Relaxed structures: Ba3Ta4O12

In Ba3Ta4O12, one Ta atom in 8 was replaced by Nb, Sb or Bi. All runs used one cell of 38 atoms, in which the atoms and the lattice relaxed.

Ba3Ta4O12 (Im-3m), relaxed in HISS:
{"group": "Im-3m", "cell": {"a": 8.047}, "sites": [["Ba", "6b", 0, 0, 0.5], ["O", "24h", 0, 0.254, 0.254], ["Ta", "8c", 0.25, 0.25, 0.25]]}

Nb substituting for Ta in Ba3Ta4O12 (Im-3m), 1 in 8, relaxed in r2SCAN:
{"group": "R-3m", "cell": {"a": 11.443, "c": 14.023}, "sites": [["Ba", "18h", 0.0017, 0.5008, 0.7499], ["Nb", "3a", 0, 0, 0], ["O", "18h", 0.0846, 0.1692, 0.4193], ["O", "18h", 0.0855, 0.1711, 0.9185], ["O", "36i", 0.0004, 0.254, 0.2501], ["Ta", "3b", 0, 0, 0.5], ["Ta", "9d", 0, 0.5, 0.5], ["Ta", "9e", 0, 0.5, 0]]}

Nb substituting for Ta in Ba3Ta4O12 (Im-3m), 1 in 8, relaxed in PBEsol:
{"group": "R-3m", "cell": {"a": 11.397, "c": 13.965}, "sites": [["Ba", "18h", 0.0016, 0.5008, 0.7499], ["Nb", "3a", 0, 0, 0], ["O", "18h", 0.0846, 0.1692, 0.4193], ["O", "18h", 0.0853, 0.1706, 0.9187], ["O", "36i", 0.0003, 0.254, 0.2501], ["Ta", "3b", 0, 0, 0.5], ["Ta", "9d", 0, 0.5, 0.5], ["Ta", "9e", 0, 0.5, 0]]}

Nb substituting for Ta in Ba3Ta4O12 (Im-3m), 1 in 8, relaxed in HSE06:
{"group": "R-3m", "cell": {"a": 11.411, "c": 13.991}, "sites": [["Ba", "18h", 0.0022, 0.5011, 0.7499], ["Nb", "3a", 0, 0, 0], ["O", "18h", 0.0846, 0.1693, 0.4194], ["O", "18h", 0.0854, 0.1709, 0.9186], ["O", "36i", 0.0004, 0.2541, 0.2502], ["Ta", "3b", 0, 0, 0.5], ["Ta", "9d", 0, 0.5, 0.5], ["Ta", "9e", 0, 0.5, 0]]}

Nb substituting for Ta in Ba3Ta4O12 (Im-3m), 1 in 8, relaxed in HISS:
{"group": "R-3m", "cell": {"a": 11.377, "c": 13.954}, "sites": [["Ba", "18h", 0.0024, 0.5012, 0.7499], ["Nb", "3a", 0, 0, 0], ["O", "18h", 0.0847, 0.1693, 0.4195], ["O", "18h", 0.0856, 0.1713, 0.9185], ["O", "36i", 0.0005, 0.2542, 0.2502], ["Ta", "3b", 0, 0, 0.5], ["Ta", "9d", 0, 0.5, 0.5], ["Ta", "9e", 0, 0.5, 0]]}

Sb substituting for Ta in Ba3Ta4O12 (Im-3m), 1 in 8, relaxed in r2SCAN:
{"group": "R3m", "cell": {"a": 11.609, "c": 14.081}, "sites": [["Ba", "9b", 0.1677, 0.3354, 0.333], ["Ba", "9b", 0.1698, 0.3396, 0.8335], ["O", "9b", 0.0851, 0.1703, 0.1705], ["O", "9b", 0.1015, 0.203, 0.6754], ["O", "9b", 0.1675, 0.0837, 0.3321], ["O", "9b", 0.1709, 0.0854, 0.8387], ["O", "18c", 0.001, 0.2545, 0.5002], ["O", "18c", 0.007, 0.2569, 0.9995], ["Sb", "3a", 0, 0, 0.7574], ["Ta", "3a", 0, 0, 0.2536], ["Ta", "9b", 0.0013, 0.5006, 0.2468], ["Ta", "9b", 0.0033, 0.5016, 0.7472]]}

Sb substituting for Ta in Ba3Ta4O12 (Im-3m), 1 in 8, relaxed in PBEsol:
{"group": "R3m", "cell": {"a": 11.557, "c": 14.004}, "sites": [["Ba", "9b", 0.1668, 0.3335, 0.3334], ["Ba", "9b", 0.1694, 0.3388, 0.8338], ["O", "9b", 0.0849, 0.1699, 0.1705], ["O", "9b", 0.1008, 0.2016, 0.6766], ["O", "9b", 0.1677, 0.0839, 0.3321], ["O", "9b", 0.1724, 0.0862, 0.8373], ["O", "18c", 0.0002, 0.2538, 0.5004], ["O", "18c", 0.0062, 0.2564, 0.9993], ["Sb", "3a", 0, 0, 0.7523], ["Ta", "3a", 0, 0, 0.2526], ["Ta", "9b", 0, 0.5, 0.2474], ["Ta", "9b", 0.0023, 0.5012, 0.748]]}

Sb substituting for Ta in Ba3Ta4O12 (Im-3m), 1 in 8, relaxed in HSE06:
{"group": "R3m", "cell": {"a": 11.586, "c": 14.053}, "sites": [["Ba", "9b", 0.1677, 0.3354, 0.3329], ["Ba", "9b", 0.17, 0.3401, 0.8333], ["O", "9b", 0.0852, 0.1704, 0.1705], ["O", "9b", 0.1018, 0.2036, 0.6753], ["O", "9b", 0.1675, 0.0837, 0.3319], ["O", "9b", 0.1708, 0.0854, 0.8389], ["O", "18c", 0.0011, 0.2546, 0.5001], ["O", "18c", 0.0073, 0.2571, 0.9995], ["Sb", "3a", 0, 0, 0.7582], ["Ta", "3a", 0, 0, 0.2533], ["Ta", "9b", 0.001, 0.5005, 0.247], ["Ta", "9b", 0.0029, 0.5014, 0.7472]]}

Sb substituting for Ta in Ba3Ta4O12 (Im-3m), 1 in 8, relaxed in HISS:
{"group": "R3m", "cell": {"a": 11.548, "c": 14.005}, "sites": [["Ba", "9b", 0.1682, 0.3365, 0.3331], ["Ba", "9b", 0.1701, 0.3403, 0.8334], ["O", "9b", 0.0853, 0.1705, 0.171], ["O", "9b", 0.1027, 0.2055, 0.675], ["O", "9b", 0.1676, 0.0838, 0.3322], ["O", "9b", 0.1693, 0.0847, 0.838], ["O", "18c", 0.0013, 0.2556, 0.4999], ["O", "18c", 0.0075, 0.2566, 0.9992], ["Sb", "3a", 0, 0, 0.7583], ["Ta", "3a", 0, 0, 0.2533], ["Ta", "9b", 0.0022, 0.5011, 0.7476], ["Ta", "9b", 0.1671, 0.3341, 0.5809]]}

Bi substituting for Ta in Ba3Ta4O12 (Im-3m), 1 in 8, relaxed in r2SCAN:
{"group": "R3m", "cell": {"a": 11.655, "c": 14.129}, "sites": [["Ba", "9b", 0.0031, 0.5015, 0.9989], ["Ba", "9b", 0.169, 0.3381, 0.8328], ["Bi", "3a", 0, 0, 0.751], ["O", "9b", 0.0851, 0.1702, 0.1689], ["O", "9b", 0.0993, 0.1985, 0.6749], ["O", "9b", 0.1674, 0.0837, 0.3302], ["O", "9b", 0.1804, 0.0902, 0.8399], ["O", "18c", 0.0065, 0.2591, 0], ["O", "18c", 0.0824, 0.4148, 0.1671], ["Ta", "3a", 0, 0, 0.2517], ["Ta", "9b", 0.0041, 0.502, 0.746], ["Ta", "9b", 0.0057, 0.5029, 0.2448]]}

Bi substituting for Ta in Ba3Ta4O12 (Im-3m), 1 in 8, relaxed in PBEsol:
{"group": "R3m", "cell": {"a": 11.606, "c": 14.046}, "sites": [["Ba", "9b", 0.0039, 0.502, 0.9992], ["Ba", "9b", 0.1691, 0.3383, 0.8332], ["Bi", "3a", 0, 0, 0.7476], ["O", "9b", 0.0849, 0.1698, 0.1691], ["O", "9b", 0.1002, 0.2004, 0.6763], ["O", "9b", 0.1676, 0.0838, 0.3306], ["O", "9b", 0.1792, 0.0896, 0.8386], ["O", "18c", 0.0061, 0.2582, 0.9993], ["O", "18c", 0.0821, 0.4143, 0.167], ["Ta", "3a", 0, 0, 0.2512], ["Ta", "9b", 0.0031, 0.5015, 0.7467], ["Ta", "9b", 0.0032, 0.5016, 0.2456]]}

Bi substituting for Ta in Ba3Ta4O12 (Im-3m), 1 in 8, relaxed in HSE06:
{"group": "R3m", "cell": {"a": 11.631, "c": 14.094}, "sites": [["Ba", "9b", 0.0035, 0.5017, 0.999], ["Ba", "9b", 0.1692, 0.3384, 0.8326], ["Bi", "3a", 0, 0, 0.7513], ["O", "9b", 0.0851, 0.1702, 0.1689], ["O", "9b", 0.0994, 0.1987, 0.6749], ["O", "9b", 0.1674, 0.0837, 0.33], ["O", "9b", 0.1807, 0.0904, 0.8396], ["O", "18c", 0.0067, 0.2592, 0], ["O", "18c", 0.0823, 0.4148, 0.1671], ["Ta", "3a", 0, 0, 0.2514], ["Ta", "9b", 0.0036, 0.5018, 0.7462], ["Ta", "9b", 0.0054, 0.5027, 0.2451]]}

Bi substituting for Ta in Ba3Ta4O12 (Im-3m), 1 in 8, relaxed in HISS:
{"group": "R3m", "cell": {"a": 11.587, "c": 14.045}, "sites": [["Ba", "9b", 0.0027, 0.5014, 0.9994], ["Ba", "9b", 0.169, 0.338, 0.8328], ["Bi", "3a", 0, 0, 0.75], ["O", "9b", 0.0851, 0.1701, 0.1694], ["O", "9b", 0.0996, 0.1993, 0.6743], ["O", "9b", 0.1676, 0.0838, 0.3304], ["O", "9b", 0.1802, 0.0901, 0.8383], ["O", "18c", 0.0065, 0.2584, 0.9998], ["O", "18c", 0.0814, 0.4139, 0.167], ["Ta", "3a", 0, 0, 0.2513], ["Ta", "9b", 0.0029, 0.5014, 0.7469], ["Ta", "9b", 0.0031, 0.5016, 0.246]]}
